Relaxed structures: CeLaCo2Si2

Biaxial strain was applied to CeLaCo2Si2 in the (001) plane. Positive strain is tensile. The atoms and the rest of the lattice relaxed, so that the only stress is the imposed one.

CeLaCo2Si2 (P4mm), -1% biaxial strain in the (001) plane, spin-polarized, relaxed in PBEsol (VASP):
{"group": "P4mm", "cell": {"a": 3.943, "c": 6.999}, "sites": [["Ce", "1a", 0, 0, 0.3115], ["Co", "2c", 0, 0.5, 0.0063], ["La", "1b", 0.5, 0.5, 0.67], ["Si", "1a", 0, 0, 0.8346], ["Si", "1b", 0.5, 0.5, 0.1712]]}

CeLaCo2Si2 (P4mm), -0.5% biaxial strain in the (001) plane, spin-polarized, relaxed in PBEsol (VASP):
{"group": "P4mm", "cell": {"a": 3.963, "c": 6.953}, "sites": [["Ce", "1a", 0, 0, 0.3107], ["Co", "2c", 0, 0.5, 0.0064], ["La", "1b", 0.5, 0.5, 0.6709], ["Si", "1a", 0, 0, 0.8341], ["Si", "1b", 0.5, 0.5, 0.1714]]}

CeLaCo2Si2 (P4mm), +0.5% biaxial strain in the (001) plane, spin-polarized, relaxed in PBEsol (VASP):
{"group": "P4mm", "cell": {"a": 4.003, "c": 6.87}, "sites": [["Ce", "1a", 0, 0, 0.3092], ["Co", "2c", 0, 0.5, 0.0066], ["La", "1b", 0.5, 0.5, 0.6723], ["Si", "1a", 0, 0, 0.8329], ["Si", "1b", 0.5, 0.5, 0.1723]]}

CeLaCo2Si2 (P4mm), +1% biaxial strain in the (001) plane, spin-polarized, relaxed in PBEsol (VASP):
{"group": "P4mm", "cell": {"a": 4.023, "c": 6.831}, "sites": [["Ce", "1a", 0, 0, 0.3084], ["Co", "2c", 0, 0.5, 0.0067], ["La", "1b", 0.5, 0.5, 0.6731], ["Si", "1a", 0, 0, 0.8323], ["Si", "1b", 0.5, 0.5, 0.1727]]}

CeLaCo2Si2 (P4mm), +1% biaxial strain in the (001) plane, other dimensions held, spin-polarized, relaxed in PBEsol (VASP):
{"group": "P4mm", "cell": {"a": 4.023, "c": 6.91}, "sites": [["Ce", "1a", 0, 0, 0.306], ["Co", "2c", 0, 0.5, 0.0068], ["La", "1b", 0.5, 0.5, 0.675], ["Si", "1a", 0, 0, 0.8342], ["Si", "1b", 0.5, 0.5, 0.1712]]}
